Relaxed structures: Ga2Al3As3Sb2

Films of Ga2Al3As3Sb2 with (100) faces were cut to different thicknesses. Each has the bulk's composition, and bare surfaces. Indices refer to the conventional cell of the ordered crystal (I-4m2). The in-plane lattice was held at the bulk's, and all atoms relaxed.

Ga2Al3As3Sb2 (I-4m2), relaxed in PBEsol (VASP):
{"group": "I-4m2", "cell": {"a": 4.155, "c": 29.303}, "sites": [["Al", "2a", 0, 0, 0], ["Al", "4e", 0, 0, 0.3902], ["As", "2c", 0, 0.5, 0.25], ["As", "4f", 0, 0.5, 0.6565], ["Ga", "4e", 0, 0, 0.2034], ["Sb", "4f", 0, 0.5, 0.0549]]}

The (100) surface of Ga2Al3As3Sb2 (I-4m2), 4.2 Å film, relaxed in HSE06 (VASP):
20
Lattice="4.1575 0 0 0 29.3836 0 0 0 15.0762" pbc="T T F"
Sb 0 16.212 5.679
Sb 0 28.56 5.903
As 0 22.16 6.426
As 0 4.37 6.602
As 0 10.702 6.894
Al 2.079 17.291 6.862
Ga 2.079 23.224 7.188
Al 0 26.352 7.305
Al 2.079 29.344 7.305
Ga 2.079 5.432 7.393
Ga 0 20.124 7.683
Al 2.079 11.66 7.771
Al 0 14.652 7.771
Ga 0 8.532 7.889
Al 0 2.6 8.214
As 2.079 25.394 8.182
As 2.079 19.062 8.474
As 2.079 7.469 8.65
Sb 2.079 13.868 9.173
Sb 2.079 1.52 9.397

The (100) surface of Ga2Al3As3Sb2 (I-4m2), 4.2 Å film, relaxed in PBEsol (VASP):
20
Lattice="4.1552 0 0 0 29.3028 0 0 0 15.0762" pbc="T T F"
Sb 0 16.147 5.638
Sb 0 28.59 5.845
As 0 22.08 6.497
As 0 4.304 6.561
Al 2.078 17.147 6.917
As 0 10.739 6.967
Ga 2.078 23.163 7.228
Al 0 26.342 7.21
Al 2.078 29.267 7.324
Ga 2.078 5.364 7.358
Ga 0 20.015 7.718
Ga 0 8.511 7.848
Al 0 14.616 7.752
Al 2.078 11.691 7.866
As 2.078 25.391 8.109
Al 0 2.496 8.159
As 2.078 18.955 8.515
As 2.078 7.428 8.579
Sb 2.078 13.938 9.231
Sb 2.078 1.495 9.438

The (100) surface of Ga2Al3As3Sb2 (I-4m2), 4.2 Å film, relaxed in r2SCAN (VASP):
20
Lattice="4.1596 0 0 0 29.3522 0 0 0 15.0762" pbc="T T F"
Sb 0 16.175 5.648
Sb 0 28.584 5.872
As 0 22.12 6.491
As 0 4.322 6.598
Al 2.08 17.248 6.843
As 0 10.725 6.965
Ga 2.08 23.192 7.221
Al 0 26.353 7.246
Al 2.08 29.338 7.297
Ga 2.08 5.396 7.361
Ga 0 20.072 7.716
Al 2.08 11.677 7.83
Al 0 14.662 7.779
Ga 0 8.516 7.855
As 2.08 25.401 8.111
Al 0 2.572 8.233
As 2.08 18.998 8.478
As 2.08 7.444 8.585
Sb 2.08 13.908 9.204
Sb 2.08 1.498 9.429

The (100) surface of Ga2Al3As3Sb2 (I-4m2), 6.2 Å film, relaxed in HSE06 (VASP):
30
Lattice="4.1575 0 0 0 29.3836 0 0 0 17.1525" pbc="T T F"
Sb 0 16.279 6.144
Sb 0 27.694 6.144
As 0 10.135 6.335
As 0 22.026 6.344
As 0 4.548 6.353
Ga 2.079 5.742 6.943
Al 2.079 11.334 6.879
Al 2.079 17.637 6.931
Ga 2.079 23.224 6.932
Al 2.079 29.081 6.876
Sb 2.079 1.744 8.576
Al 0 3.411 8.576
As 2.079 7.585 8.576
Ga 0 9.011 8.576
Sb 2.079 13.39 8.576
Al 0 15.061 8.576
As 2.079 19.452 8.576
Ga 0 20.888 8.576
As 2.079 25.06 8.576
Al 0 26.478 8.576
Ga 2.079 5.742 10.209
Al 2.079 17.637 10.221
Ga 2.079 23.224 10.22
Al 2.079 11.334 10.274
Al 2.079 29.081 10.277
As 0 4.548 10.799
As 0 10.135 10.817
As 0 22.026 10.809
Sb 0 16.279 11.009
Sb 0 27.694 11.009

The (100) surface of Ga2Al3As3Sb2 (I-4m2), 6.2 Å film, relaxed in PBEsol (VASP):
30
Lattice="4.1552 0 0 0 29.3028 0 0 0 17.1525" pbc="T T F"
Sb 0 16.227 6.109
Sb 0 27.586 6.127
As 0 4.545 6.331
As 0 10.085 6.324
As 0 21.95 6.33
Al 2.078 11.275 6.918
Al 2.078 28.956 6.939
Ga 2.078 5.721 6.97
Al 2.078 17.568 6.993
Ga 2.078 23.141 6.952
Sb 2.078 1.754 8.576
Al 0 3.482 8.576
As 2.078 7.577 8.576
Ga 0 9.009 8.576
Sb 2.078 13.378 8.576
Al 0 15.138 8.576
As 2.078 19.433 8.576
Ga 0 20.888 8.576
As 2.078 24.986 8.576
Al 0 26.418 8.576
Ga 2.078 5.721 10.182
Al 2.078 11.275 10.235
Al 2.078 17.568 10.159
Ga 2.078 23.141 10.2
Al 2.078 28.956 10.213
As 0 4.545 10.822
As 0 10.085 10.828
As 0 21.95 10.823
Sb 0 16.227 11.044
Sb 0 27.586 11.026

The (100) surface of Ga2Al3As3Sb2 (I-4m2), 6.2 Å film, relaxed in r2SCAN (VASP):
30
Lattice="4.1596 0 0 0 29.3522 0 0 0 17.1525" pbc="T T F"
Sb 0 16.274 6.137
Sb 0 27.651 6.136
As 0 10.119 6.333
As 0 22.001 6.341
As 0 4.55 6.354
Ga 2.08 5.738 6.945
Al 2.08 11.316 6.869
Al 2.08 17.635 6.925
Ga 2.08 23.195 6.929
Al 2.08 29.044 6.867
Sb 2.08 1.737 8.576
Al 0 3.412 8.576
As 2.08 7.577 8.576
Ga 0 9 8.576
Sb 2.08 13.372 8.576
Al 0 15.052 8.576
As 2.08 19.442 8.576
Ga 0 20.878 8.576
As 2.08 25.022 8.576
Al 0 26.435 8.576
Ga 2.08 5.738 10.207
Al 2.08 17.635 10.228
Ga 2.08 23.195 10.224
Al 2.08 11.316 10.283
Al 2.08 29.044 10.286
As 0 4.55 10.799
As 0 10.119 10.819
As 0 22.001 10.811
Sb 0 16.274 11.016
Sb 0 27.651 11.017

The (100) surface of Ga2Al3As3Sb2 (I-4m2), 8.3 Å film, relaxed in HSE06 (VASP):
40
Lattice="4.1575 0 0 0 29.3836 0 0 0 19.2287" pbc="T T F"
Sb 0 16.378 6.092
Sb 0 27.64 6.118
As 0 4.562 6.275
As 0 10.084 6.258
As 0 22.02 6.461
Al 2.079 11.239 6.888
Ga 2.079 5.69 6.985
Al 2.079 28.969 6.968
Al 2.079 17.591 7.108
Ga 2.079 23.165 7.159
Al 0 14.933 8.344
Al 0 3.296 8.383
Ga 0 8.906 8.429
Sb 2.079 13.301 8.525
Al 0 26.409 8.501
Sb 2.079 1.666 8.584
As 2.079 7.514 8.587
Ga 0 20.768 8.588
As 2.079 25.028 8.726
As 2.079 19.368 8.761
As 0 4.676 10.467
As 0 10.336 10.502
Ga 2.079 6.076 10.641
Sb 0 16.358 10.644
As 0 22.206 10.642
Al 2.079 11.717 10.728
Sb 0 27.993 10.704
Al 2.079 17.988 10.845
Ga 2.079 23.597 10.799
Al 2.079 0.241 10.885
Al 0 2.899 12.121
Ga 0 8.473 12.069
Ga 0 20.382 12.244
Al 0 14.277 12.26
Al 0 25.931 12.341
As 2.079 7.329 12.768
As 2.079 19.254 12.954
As 2.079 24.776 12.97
Sb 2.079 1.686 13.137
Sb 2.079 12.948 13.11

The (100) surface of Ga2Al3As3Sb2 (I-4m2), 8.3 Å film, relaxed in PBEsol (VASP):
40
Lattice="4.1552 0 0 0 29.3028 0 0 0 19.2287" pbc="T T F"
Sb 0 16.32 6.067
Sb 0 27.563 6.093
As 0 4.572 6.262
As 0 10.023 6.274
As 0 21.952 6.441
Al 2.078 11.179 6.936
Ga 2.078 5.68 7.011
Al 2.078 28.872 7.003
Al 2.078 17.513 7.132
Ga 2.078 23.089 7.16
Al 0 14.909 8.339
Al 0 3.316 8.381
Ga 0 8.883 8.459
Sb 2.078 13.272 8.543
Al 0 26.346 8.482
Sb 2.078 1.68 8.591
As 2.078 7.5 8.615
Ga 0 20.718 8.572
As 2.078 24.964 8.711
As 2.078 19.328 8.756
As 0 4.676 10.473
As 0 10.312 10.518
Sb 0 16.331 10.637
As 0 22.151 10.614
Ga 2.078 6.067 10.656
Al 2.078 11.695 10.747
Sb 0 27.923 10.686
Al 2.078 17.968 10.848
Ga 2.078 23.535 10.769
Al 2.078 0.258 10.889
Al 0 2.862 12.096
Ga 0 8.437 12.069
Al 0 14.221 12.226
Ga 0 20.331 12.217
Al 0 25.831 12.293
As 2.078 7.301 12.788
As 2.078 19.223 12.966
As 2.078 24.675 12.955
Sb 2.078 12.911 13.136
Sb 2.078 1.669 13.162

The (100) surface of Ga2Al3As3Sb2 (I-4m2), 8.3 Å film, relaxed in r2SCAN (VASP):
40
Lattice="4.1596 0 0 0 29.3522 0 0 0 19.2287" pbc="T T F"
Sb 0 16.36 6.084
Sb 0 27.605 6.106
As 0 4.576 6.284
As 0 10.052 6.27
As 0 21.992 6.454
Al 2.08 11.211 6.88
Al 2.08 28.944 6.944
Ga 2.08 5.696 6.996
Al 2.08 17.585 7.087
Ga 2.08 23.134 7.15
Al 0 14.919 8.347
Al 0 3.303 8.388
Ga 0 8.894 8.449
Sb 2.08 13.279 8.515
Al 0 26.377 8.498
Sb 2.08 1.667 8.572
As 2.08 7.509 8.601
Ga 0 20.748 8.581
As 2.08 24.998 8.711
As 2.08 19.351 8.75
As 0 4.675 10.479
As 0 10.322 10.517
Ga 2.08 6.072 10.647
As 0 22.185 10.628
Al 2.08 11.701 10.731
Sb 0 16.343 10.657
Sb 0 27.955 10.714
Al 2.08 17.979 10.841
Ga 2.08 23.57 10.78
Al 2.08 0.243 10.882
Al 0 2.908 12.142
Ga 0 8.458 12.079
Ga 0 20.372 12.233
Al 0 14.268 12.285
Al 0 25.887 12.349
As 2.08 7.316 12.774
As 2.08 19.253 12.944
As 2.08 24.728 12.958
Sb 2.08 1.684 13.145
Sb 2.08 12.929 13.123
